Relaxed structures: Ge2TeSe

In a sheet of Ge2TeSe, every Ge atom was replaced by Cd, Sn or Pb. Each began in the structure of Ge2TeSe, and the atoms and the in-plane lattice relaxed within its symmetry.

A sheet of Cd2TeSe, unstable to distortion according to a learned potential, relaxed in PBE (GPAW):
4
Lattice="0 -4.0442 0 4.0442 0 0 0 0 16.0432" pbc="T T F"
Te 3.033 -2.258 6.265
Cd 1.011 -0.236 7.022
Cd 3.033 -2.258 9.27
Se 1.011 -0.236 9.755

A sheet of Sn2TeSe, relaxed in PBE (GPAW):
4
Lattice="0 -4.578 0 4.4051 0 0 0 0 16.004" pbc="T T F"
Te 3.304 -2.437 6.554
Sn 1.101 -0.293 6.75
Sn 3.304 -2.804 9.465
Se 1.101 -0.109 9.462

A sheet of Pb2TeSe, relaxed in PBE (GPAW):
4
Lattice="0 -4.5986 0 4.5201 0 0 0 0 16.2817" pbc="T T F"
Te 3.39 -2.504 6.597
Pb 1.13 -0.262 6.887
Pb 3.39 -2.754 9.614
Se 1.13 -0.15 9.71

A sheet of Sn2TeSe, held on the lattice of Ge2TeSe, relaxed in PBE (GPAW):
4
Lattice="0 -4.3594 0 4.1022 0 0 0 0 15.7576" pbc="T T F"
Te 3.077 -2.432 6.196
Sn 1.026 -0.254 6.593
Sn 3.077 -2.439 9.201
Se 1.026 -0.251 9.322
